Crystal record: NbNi2Al (P4/mmm)

NbNi2Al was built from NbPd2Al (P4/mmm) by replacing Pd by Ni.

Structure relaxed by r2SCAN in our DFT code. Relaxed separately: the hybrid HSE06 (our DFT code).

Computing times, on virtual CPUs of a shared AMD EPYC server
Method | k-points | One run
r2SCAN (our DFT code) | 13×13×5 | 24 s on 1 CPU
MS-B86bl (VASP) | 13×13×5 | not given
r2SCAN+rVV10 (our DFT code) | 13×13×5 | 13 s on 1 CPU
HSE06 (our DFT code) | 11×11×4 | 35 s on 2 CPUs
RPA@r2SCAN (VASP) | n/a | not given
One run is the wall time to compute the 4-atom cell from scratch, at fixed geometry with those k-points, plus any analysis of its bands, orbitals and charges, which differs between methods. The RPA's time for a cell covers about twenty starts of its program, on the primitive cell and several k-meshes, which count as one run.

The properties listed below are for a state with no moment on Ni. The plasma energy is the unscreened one, from the bands' slopes on the Fermi surface, which was sampled on a fine grid of its own, and not on the k-mesh. It is not the plasmon's energy, which is shifted by transitions between bands. Among metals that have been measured, Drude fits to optical data mostly come within 10% of such values for simple and noble metals. They are up to about 40% lower for transition metals and their compounds, and lower still for strongly correlated ones. The mean over directions is a root mean square. The resistivity is only the part that phonons cause in a perfect, ordered crystal, by the Boltzmann equation with harmonic phonons and no thermal expansion. In tests, half of 74 compounds measured 1.1 to 2 times r2SCAN's value, or 1.2 to 2.1 times PBEsol's, in part from their defects. A quarter measured more, carbides often several times as much, and a few about a third less than was computed. The mean over directions is the inverse of the mean conductivity, and is near a polycrystal's value. HSE06 tends to make a metal's bands too wide and its moments too large, so a GGA is often nearer to measurement.

The crystal is tetragonal (P4/mmm). Its primitive cell in extended XYZ format, in Å:
4
Lattice="2.7704 0 0 0 2.7704 0 0 0 6.6949" pbc="T T T"
Al 1.385 1.385 3.347
Nb 1.385 1.385 0
Ni 0 0 1.886
Ni 0 0 4.809

Method | Formation energy (eV/atom) | Volume per atom (Å³) | Resistivity from phonons at 300 K (mean over directions), in μΩ cm | Drude plasma energy (mean over directions), in eV
r2SCAN | −0.439 | 12.85 | 11.5 | 6.14
HSE06 | −0.429 | 12.78 | n/a | n/a

It has no band gap in r2SCAN, and the states at the Fermi level are mainly Ni d and Nb d. It has none in HSE06 either.

A sample of this composition has been made, with a cell that fits Fm-3m (quoted by Sreenivasa Reddy et al., 2014).

At 0 K, r2SCAN finds no imaginary vibration in a supercell of 200 atoms, though the machine-learned potential SevenNet-0 finds it unstable, with imaginary vibration in a supercell of 16 atoms (down to 35i cm⁻¹). The RPA's numerical error is about 5 meV per atom in a crystal with a clear gap and 15 in one without, or at times three times that, so it doesn't resolve smaller differences. Its formation energies count from magnetic elements whose own energies can be 0.1 to 0.2 eV per atom off. In RPA@r2SCAN (VASP), at the r2SCAN geometry, this crystal's formation energy from the elements is −0.392 eV/atom.